Relaxed structures: Si3N4

In Si3N4, one N atom in 16 was replaced by C or O. All runs used one cell of 28 atoms, in which the atoms and the lattice relaxed.

C substituting for N in Si3N4 (I-43d), 1 in 16, spin-polarized, relaxed in LDA (VASP):
{"group": "R3", "cell": {"a": 9.173, "c": 11.056}, "sites": [["C", "3a", 0, 0, 0.2219], ["N", "3a", 0, 0, 0.463], ["N", "3a", 0, 0, 0.7172], ["N", "3a", 0, 0, 0.9753], ["N", "9b", 0.0153, 0.4759, 0.0109], ["N", "9b", 0.0171, 0.5389, 0.7596], ["N", "9b", 0.0212, 0.5423, 0.2603], ["N", "9b", 0.0258, 0.481, 0.5108], ["Si", "9b", 0.0405, 0.832, 0.9594], ["Si", "9b", 0.041, 0.2142, 0.2087], ["Si", "9b", 0.0426, 0.2068, 0.7083], ["Si", "9b", 0.043, 0.8331, 0.4563]]}

O substituting for N in Si3N4 (I-43d), 1 in 16, relaxed in LDA (VASP):
{"group": "R3", "cell": {"a": 9.118, "c": 11.137}, "sites": [["N", "3a", 0, 0, 0.4649], ["N", "3a", 0, 0, 0.717], ["N", "3a", 0, 0, 0.9711], ["N", "9b", 0.0209, 0.4791, 0.0115], ["N", "9b", 0.0209, 0.5416, 0.2606], ["N", "9b", 0.0211, 0.4797, 0.5104], ["N", "9b", 0.0217, 0.5422, 0.7607], ["O", "3a", 0, 0, 0.2162], ["Si", "9b", 0.0408, 0.8328, 0.9583], ["Si", "9b", 0.0411, 0.8332, 0.4587], ["Si", "9b", 0.0415, 0.2072, 0.708], ["Si", "9b", 0.0429, 0.2163, 0.2088]]}
